Orthorhombic LaY2In from first principles

The starting structure is a calculated one from the Alexandria database (agm003179947).

PBEsol: plane-wave DFT (our DFT code), gave the structure

Computing times, on virtual CPUs of a shared AMD EPYC server
Method | k-points | One run
PBEsol (our DFT code) | 10×8×5 | 35 s on 1 CPU
MS-PBEl (VASP) | 10×8×5 | not given
r2SCAN (our DFT code) | 10×8×5 | 53 s on 1 CPU
HSE06 (our DFT code) | 8×7×4 | 1.9 min on 2 CPUs
HISS+SOC (our DFT code) | 8×7×4 | 9.5 min on 8 CPUs
One run is the wall time to compute the 4-atom cell from scratch, at fixed geometry with those k-points, plus any analysis of its bands, orbitals and charges, which differs between methods.

The plasma energy is the unscreened one, from the bands' slopes on the Fermi surface, which was sampled on a fine grid of its own, and not on the k-mesh. It is not the plasmon's energy, which is shifted by transitions between bands. Among metals that have been measured, Drude fits to optical data mostly come within 10% of such values for simple and noble metals. They are up to about 40% lower for transition metals and their compounds, and lower still for strongly correlated ones. The mean over directions is a root mean square. The product ρλ of resistivity and mean free path follows from the Fermi surface alone, which was sampled on a fine grid of its own, and not on the k-mesh. It assumes one mean free path λ for all electrons, and gives neither ρ nor λ by itself. The smaller it is, the less resistivity a thin film's or wire's surfaces add. As a guide to real films it is rough: among metals that have been measured, fits to resistivity against thickness match it for some, and are larger for most, at times tenfold. The mean over directions is a harmonic one.

data_LaY2In
_symmetry_space_group_name_H-M 'Pmm2'
_symmetry_Int_Tables_number 25
_cell_length_a 3.639
_cell_length_b 4.689
_cell_length_c 6.84
_cell_angle_alpha 90
_cell_angle_beta 90
_cell_angle_gamma 90
loop_
_atom_site_label
_atom_site_fract_x
_atom_site_fract_y
_atom_site_fract_z
Y1 0 0 0.4743
Y2 0.5 0.5 0.734
In1 0.5 0.5 0.2485
La1 0 0 0.0008

At 0 K, PBEsol finds an imaginary vibration in a supercell of 480 atoms, which may only come from too few k-points, though r2SCAN in our DFT code finds no imaginary vibration at the zone centre.

Property | PBEsol
Formation energy (eV/atom) | −0.242
Volume per atom (Å³) | 29.17
Drude plasma energy (mean over directions), in eV | 3.28
Resistivity times mean free path, ρλ (mean over directions), in 10⁻¹⁶ Ω m² | 14.3

It has no band gap in PBEsol. It has none in HSE06 or HISS+SOC either. The machine-learned potential SevenNet-l3i5 has no result, as it relaxes the parent to another structure.